Relaxed structures: YVO4

In YVO4, one V atom in 4 was replaced by Ti or W. All runs used one cell of 24 atoms, in which the atoms and the lattice relaxed.

Ti substituting for V in YVO4 (I41/a), 1 in 4, spin-polarized, relaxed in r2SCAN:
24
Lattice="2.5332 2.5386 5.5802 -2.5332 -2.5386 5.5802 5.0447 -5.0555 0" pbc="T T T"
O 3.764 -3.274 0.885
O 1.262 -1.774 0.933
Y -0.005 -2.533 2.806
Ti 2.528 0.005 2.8
O 3.257 -3.785 3.686
O 1.738 -1.362 3.742
O 0.722 -3.816 4.669
O 5.819 -3.796 4.665
O -0.733 -1.25 4.669
O 4.282 -1.249 4.665
Y -2.512 -2.518 5.588
Y 2.501 -2.548 5.588
V 0.021 0 5.577
V 5.035 0.011 5.577
O 3.803 -4.309 6.465
O 1.261 -0.754 6.513
O 1.349 -3.312 7.439
O -1.36 -1.755 7.439
O 6.311 -3.259 7.458
O 3.789 -1.785 7.458
Y 2.517 -5.061 8.343
V 5.05 -2.522 8.367
O 4.31 -3.798 9.267
O 0.784 -1.166 9.323

Ti substituting for V in YVO4 (I41/a), 1 in 4, spin-polarized, relaxed in PBEsol:
24
Lattice="2.5194 2.5205 5.545 -2.5194 -2.5205 5.545 5.031 -5.0331 0" pbc="T T T"
O 3.756 -3.267 0.889
O 1.255 -1.759 0.935
Y -0.002 -2.519 2.797
Ti 2.517 0.002 2.78
O 3.256 -3.766 3.67
O 1.73 -1.354 3.725
O 0.736 -3.79 4.634
O 5.799 -3.775 4.63
O 4.267 -1.254 4.63
O -0.74 -1.247 4.634
Y -2.499 -2.505 5.548
Y 2.495 -2.532 5.548
V 0.02 -0.002 5.544
V 5.015 0.006 5.544
O 3.791 -4.283 6.434
O 1.26 -0.758 6.48
O 1.353 -3.3 7.383
O 6.296 -3.256 7.404
O 3.77 -1.773 7.404
O -1.357 -1.737 7.383
Y 2.514 -5.035 8.29
V 5.033 -2.515 8.311
O 4.29 -3.784 9.215
O 0.785 -1.163 9.27

W substituting for V in YVO4 (I41/a), 1 in 4, spin-polarized, relaxed in r2SCAN:
24
Lattice="2.5373 2.5304 5.5526 -2.5373 -2.5304 5.5526 5.1004 -5.0866 0" pbc="T T T"
O 3.846 -3.29 0.882
O 1.301 -1.688 0.965
Y 5.094 -2.55 2.803
O 3.313 -3.804 3.658
O 1.768 -1.307 3.706
O 5.918 -3.854 4.615
O 4.27 -1.246 4.615
O 0.772 -3.761 4.661
O -0.759 -1.312 4.661
Y 2.598 -2.588 5.55
Y 7.59 -2.511 5.55
V 0.013 -5.047 5.559
V 0 -0.027 5.559
O 3.805 -4.34 6.435
O 1.249 -0.855 6.518
O 1.339 -3.335 7.418
O 6.369 -3.309 7.422
O 3.819 -1.791 7.422
O -1.326 -1.739 7.418
W 0.006 -2.537 8.31
V 5.094 -2.55 8.315
Y 2.544 -0.006 8.305
O 4.337 -3.826 9.21
O 0.782 -1.236 9.258

W substituting for V in YVO4 (I41/a), 1 in 4, spin-polarized, relaxed in PBEsol:
24
Lattice="2.5274 2.5369 5.5178 -2.5274 -2.5369 5.5178 5.0376 -5.0565 0" pbc="T T T"
O 3.789 -3.265 0.884
O 1.285 -1.69 0.949
V 2.514 -5.061 2.762
Y 5.042 -2.524 2.784
W 2.523 0.004 2.787
O 3.289 -3.767 3.647
O 1.728 -1.334 3.688
O 0.757 -3.761 4.628
O 5.879 -3.848 4.563
O -0.766 -1.305 4.628
O 4.204 -1.199 4.563
V -0.01 -5.036 5.508
Y 2.566 -2.571 5.518
Y 7.517 -2.477 5.518
V 0.001 -0.029 5.508
O 3.768 -4.32 6.402
O 1.233 -0.838 6.467
O 1.318 -3.318 7.373
O 6.322 -3.279 7.372
O 3.761 -1.769 7.372
O -1.327 -1.747 7.373
Y 2.523 0.004 8.244
O 4.267 -3.818 9.165
O 0.79 -1.195 9.206
